Relaxed structures: HfIr3Rh3As4

Biaxial strain was applied to HfIr3Rh3As4 in the (100) plane. Positive strain is tensile. Indices refer to the conventional cell of the ordered crystal (Amm2). On the hexagonal axes of the simpler crystal in which Rh and Ir aren't told apart, (100) is of the type {0001}. The atoms and the rest of the lattice relaxed, so that the only stress is the imposed one.

HfIr3Rh3As4 (Amm2), -2% biaxial strain in the (100) plane, relaxed in PBE (GPAW):
{"group": "Amm2", "cell": {"a": 3.832, "b": 7.168, "c": 12.554}, "sites": [["As", "2a", 0, 0, 0.3317], ["As", "2b", 0.5, 0, 0.8083], ["As", "4e", 0.5, 0.214, 0.5963], ["Hf", "2a", 0, 0, 0.994], ["Ir", "2a", 0, 0, 0.5318], ["Ir", "4e", 0.5, 0.2185, 0.4076], ["Rh", "2b", 0.5, 0, 0.187], ["Rh", "4d", 0, 0.2018, 0.7364]]}

HfIr3Rh3As4 (Amm2), -1% biaxial strain in the (100) plane, relaxed in PBE (GPAW):
{"group": "Amm2", "cell": {"a": 3.785, "b": 7.241, "c": 12.682}, "sites": [["As", "2a", 0, 0, 0.332], ["As", "2b", 0.5, 0, 0.8085], ["As", "4e", 0.5, 0.2139, 0.5961], ["Hf", "2a", 0, 0, 0.9945], ["Ir", "2a", 0, 0, 0.5316], ["Ir", "4e", 0.5, 0.2216, 0.4084], ["Rh", "2b", 0.5, 0, 0.1847], ["Rh", "4d", 0, 0.2022, 0.7365]]}

HfIr3Rh3As4 (Amm2), +1% biaxial strain in the (100) plane, relaxed in PBE (GPAW) (doubtful):
{"group": "Amm2", "cell": {"a": 3.689, "b": 7.387, "c": 12.938}, "sites": [["As", "2a", 0, 0, 0.3326], ["As", "2b", 0.5, 0, 0.8087], ["As", "4e", 0.5, 0.2138, 0.5957], ["Hf", "2a", 0, 0, 0.9956], ["Ir", "2a", 0, 0, 0.5311], ["Ir", "4e", 0.5, 0.229, 0.4105], ["Rh", "2b", 0.5, 0, 0.1798], ["Rh", "4d", 0, 0.2032, 0.7366]]}

HfIr3Rh3As4 (Amm2), +2% biaxial strain in the (100) plane, relaxed in PBE (GPAW) (doubtful):
{"group": "Amm2", "cell": {"a": 3.637, "b": 7.46, "c": 13.066}, "sites": [["As", "2a", 0, 0, 0.333], ["As", "2b", 0.5, 0, 0.8085], ["As", "4e", 0.5, 0.2138, 0.5956], ["Hf", "2a", 0, 0, 0.9961], ["Ir", "2a", 0, 0, 0.5306], ["Ir", "4e", 0.5, 0.2335, 0.4118], ["Rh", "2b", 0.5, 0, 0.1776], ["Rh", "4d", 0, 0.2036, 0.7364]]}

HfIr3Rh3As4 (Amm2), +2% biaxial strain in the (100) plane, other dimensions held, relaxed in PBE (GPAW) (doubtful):
{"group": "Amm2", "cell": {"a": 3.738, "b": 7.46, "c": 13.066}, "sites": [["As", "2a", 0, 0, 0.3332], ["As", "2b", 0.5, 0, 0.8087], ["As", "4e", 0.5, 0.2138, 0.5954], ["Hf", "2a", 0, 0, 0.9946], ["Ir", "2a", 0, 0, 0.5305], ["Ir", "4e", 0.5, 0.2317, 0.4114], ["Rh", "2b", 0.5, 0, 0.1787], ["Rh", "4d", 0, 0.2036, 0.7371]]}
